Crystal record: In5AlP2As4 (R3)

In5AlP2As4 was derived from Ga5AlP2As4 (R3; itself made from GaAs by substitution) by replacing Ga by In.

Method
HSE06: hybrid DFT (our DFT code), gave the structure
r2SCAN: meta-GGA DFT (our DFT code), relaxed for itself
MACE-MPA-0: machine-learned potential, relaxed for itself

Computing times, on virtual CPUs of a shared AMD EPYC server
Method | k-points | One run
HSE06 (our DFT code) | 3×3×3 | 84 s on 2 CPUs
r2SCAN (our DFT code) | 4×4×4 | 87 s on 1 CPU
rSCAN (VASP) | 4×4×4 | not given
SCAN+rVV10 (VASP) | 4×4×4 | not given
DD-RSH-CAM (VASP) | 2×2×2 | not given
MACE-MPA-0 | n/a | under 1 s on 1 CPU
One run is the wall time to compute the 12-atom cell from scratch, at fixed geometry with those k-points, plus any analysis of its bands, orbitals and charges, which differs between methods. One run of DD-RSH-CAM (VASP) leaves out the run for its permittivity. Semilocal runs correct the energies, forces and stresses of HSE06 (our DFT code) for a coarse k-mesh, and a single run's time leaves them out.

The formation energy's elemental references include orthorhombic P. The HSE06 k-mesh is coarse, which can put its gap about 0.05 eV off.

Structure
data_In5AlP2As4
_symmetry_space_group_name_H-M 'R3'
_symmetry_Int_Tables_number 146
_cell_length_a 7.291
_cell_length_b 7.291
_cell_length_c 20.714
_cell_angle_alpha 90
_cell_angle_beta 90
_cell_angle_gamma 120
loop_
_atom_site_label
_atom_site_fract_x
_atom_site_fract_y
_atom_site_fract_z
Al1 0 0 0.1683
P1 0 0 0.6287
P2 0 0 0.285
In1 0.3252 0.3274 0.3319
In2 0 0 0.5052
In3 0 0 0.8302
As1 0.3147 0.3201 0.1263
As2 0 0 0.9564

Properties
Band gap (eV): HSE06 gives 1.13, r2SCAN gives 0.84
Formation energy (eV/atom): HSE06 gives −0.389, r2SCAN gives −0.419, MACE-MPA-0 gives −0.285
Volume per atom (Å³): HSE06 gives 26.49, r2SCAN gives 26.50, MACE-MPA-0 gives 27.45
Bulk modulus (GPa): MACE-MPA-0 gives 60

In HSE06 the gap is direct. Local-orbital LDA in the program CP2K disagrees on the band gap, giving 0.32 eV. PBEsol in our DFT code disagrees on the band gap, giving 0.35 eV. The tight-binding model GFN1-xTB has no result, as it failed a test of convergence.

Stability
At 0 K, HSE06 finds no imaginary vibration at the zone centre.